Relaxed structures: BaLa2PdO5

In BaLa2PdO5, every La atom was replaced by Lu or Bi. Each began in the structure of BaLa2PdO5, and the atoms and the lattice relaxed within its symmetry.

BaLa2PdO5 (P4/mbm), relaxed in PBEsol (GPAW):
{"group": "P4/mbm", "cell": {"a": 6.835, "c": 5.899}, "sites": [["Ba", "2a", 0, 0, 0], ["La", "4h", 0.1743, 0.6743, 0.5], ["O", "2b", 0, 0, 0.5], ["O", "8k", 0.1424, 0.3576, 0.245], ["Pd", "2d", 0, 0.5, 0]]}

BaLa2PdO5 (P4/mbm), relaxed in r2SCAN (VASP):
{"group": "P4/mbm", "cell": {"a": 6.881, "c": 5.94}, "sites": [["Ba", "2a", 0, 0, 0], ["La", "4h", 0.1748, 0.6748, 0.5], ["O", "2b", 0, 0, 0.5], ["O", "8k", 0.142, 0.358, 0.2451], ["Pd", "2d", 0, 0.5, 0]]}

BaLa2PdO5 (P4/mbm), relaxed in AM05 (VASP):
{"group": "P4/mbm", "cell": {"a": 6.832, "c": 5.888}, "sites": [["Ba", "2a", 0, 0, 0], ["La", "4h", 0.175, 0.675, 0.5], ["O", "2b", 0, 0, 0.5], ["O", "8k", 0.1421, 0.3579, 0.2446], ["Pd", "2d", 0, 0.5, 0]]}

BaLu2PdO5 (P4/mbm), relaxed in PBEsol (GPAW):
{"group": "P4/mbm", "cell": {"a": 6.387, "c": 5.816}, "sites": [["Ba", "2a", 0, 0, 0], ["Lu", "4h", 0.1728, 0.6728, 0.5], ["O", "2b", 0, 0, 0.5], ["O", "8k", 0.1406, 0.3594, 0.2631], ["Pd", "2d", 0, 0.5, 0]]}

BaLu2PdO5 (P4/mbm), relaxed in r2SCAN (VASP):
{"group": "P4/mbm", "cell": {"a": 6.423, "c": 5.847}, "sites": [["Ba", "2a", 0, 0, 0], ["Lu", "4h", 0.1729, 0.6729, 0.5], ["O", "2b", 0, 0, 0.5], ["O", "8k", 0.1408, 0.3592, 0.2625], ["Pd", "2d", 0, 0.5, 0]]}

BaBi2PdO5 (P4/mbm), unstable to distortion according to a learned potential, relaxed in PBEsol (GPAW):
{"group": "P4/mbm", "cell": {"a": 6.677, "c": 5.973}, "sites": [["Ba", "2a", 0, 0, 0], ["Bi", "4h", 0.1794, 0.6794, 0.5], ["O", "2b", 0, 0, 0.5], ["O", "8k", 0.1462, 0.3538, 0.2444], ["Pd", "2d", 0, 0.5, 0]]}

BaBi2PdO5 (P4/mbm), unstable to distortion according to a learned potential, relaxed in r2SCAN (VASP):
{"group": "P4/mbm", "cell": {"a": 6.722, "c": 5.997}, "sites": [["Ba", "2a", 0, 0, 0], ["Bi", "4h", 0.1843, 0.6843, 0.5], ["O", "2b", 0, 0, 0.5], ["O", "8k", 0.1484, 0.3516, 0.2419], ["Pd", "2d", 0, 0.5, 0]]}

BaBi2PdO5 (P4/mbm), unstable to distortion according to a learned potential, relaxed in AM05 (VASP):
{"group": "P4/mbm", "cell": {"a": 6.672, "c": 5.971}, "sites": [["Ba", "2a", 0, 0, 0], ["Bi", "4h", 0.1771, 0.6771, 0.5], ["O", "2b", 0, 0, 0.5], ["O", "8k", 0.1442, 0.3558, 0.2451], ["Pd", "2d", 0, 0.5, 0]]}

BaLu2PdO5 (P4/mbm), held on the lattice of BaLa2PdO5, relaxed in HSE06 (VASP):
{"group": "P4/mbm", "cell": {"a": 6.865, "c": 5.924}, "sites": [["Ba", "2a", 0, 0, 0], ["Lu", "4h", 0.1801, 0.6801, 0.5], ["O", "2b", 0, 0, 0.5], ["O", "8k", 0.1368, 0.3632, 0.2621], ["Pd", "2d", 0, 0.5, 0]]}

BaLu2PdO5 (P4/mbm), held on the lattice of BaLa2PdO5, relaxed in PBEsol (GPAW):
{"group": "P4/mbm", "cell": {"a": 6.835, "c": 5.899}, "sites": [["Ba", "2a", 0, 0, 0], ["Lu", "4h", 0.1774, 0.6774, 0.5], ["O", "2b", 0, 0, 0.5], ["O", "8k", 0.136, 0.364, 0.2662], ["Pd", "2d", 0, 0.5, 0]]}

BaLu2PdO5 (P4/mbm), held on the lattice of BaLa2PdO5, relaxed in r2SCAN (VASP):
{"group": "P4/mbm", "cell": {"a": 6.881, "c": 5.94}, "sites": [["Ba", "2a", 0, 0, 0], ["Lu", "4h", 0.1789, 0.6789, 0.5], ["O", "2b", 0, 0, 0.5], ["O", "8k", 0.1365, 0.3635, 0.2649], ["Pd", "2d", 0, 0.5, 0]]}
